Relaxed structures: V3Ir

Shear strain was applied to V3Ir between [110] and [001]. The strain is the decrease of the right angle between them, in hundredths of a radian. Only the atoms relaxed in the strained cells.

V3Ir (Pm-3n), +1.5% shear strain between [110] and [001], relaxed in r2SCAN (VASP):
{"group": "C2/c", "cell": {"a": 6.735, "b": 6.734, "c": 4.762, "beta": 90.86}, "sites": [["Ir", "4d", 0.25, 0.25, 0.5], ["V", "4e", 0, 0.5, 0.75], ["V", "8f", 0.125, 0.125, 0]]}

V3Ir (Pm-3n), +1.5% shear strain between [110] and [001], relaxed in PBEsol (Quantum ESPRESSO):
{"group": "C2/c", "cell": {"a": 6.687, "b": 6.687, "c": 4.728, "beta": 90.86}, "sites": [["Ir", "4d", 0.25, 0.25, 0.5], ["V", "4e", 0, 0.4998, 0.75], ["V", "8f", 0.125, 0.125, 0.9998]]}

V3Ir (Pm-3n), +3% shear strain between [110] and [001], relaxed in r2SCAN (VASP):
{"group": "C2/c", "cell": {"a": 6.735, "b": 6.734, "c": 4.763, "beta": 91.72}, "sites": [["Ir", "4d", 0.25, 0.25, 0.5], ["V", "4e", 0, 0.4999, 0.75], ["V", "8f", 0.125, 0.125, 0.9999]]}

V3Ir (Pm-3n), +4.5% shear strain between [110] and [001], relaxed in r2SCAN (VASP):
{"group": "C2/c", "cell": {"a": 6.736, "b": 6.734, "c": 4.763, "beta": 92.58}, "sites": [["Ir", "4d", 0.25, 0.25, 0.5], ["V", "4e", 0, 0.4998, 0.75], ["V", "8f", 0.125, 0.125, 0.9998]]}

V3Ir (Pm-3n), +4.5% shear strain between [110] and [001], relaxed in PBEsol (Quantum ESPRESSO):
{"group": "C2/c", "cell": {"a": 6.688, "b": 6.687, "c": 4.729, "beta": 92.58}, "sites": [["Ir", "4d", 0.25, 0.25, 0.5], ["V", "4e", 0, 0.4993, 0.75], ["V", "8f", 0.125, 0.125, 0.9993]]}

V3Ir (Pm-3n), +4.5% shear strain between [110] and [001], relaxed in LDA (SIESTA):
{"group": "C2/c", "cell": {"a": 6.641, "b": 6.639, "c": 4.696, "beta": 92.58}, "sites": [["Ir", "4d", 0.25, 0.25, 0.5], ["V", "4e", 0, 0.4993, 0.75], ["V", "8f", 0.1249, 0.125, 0.9993]]}
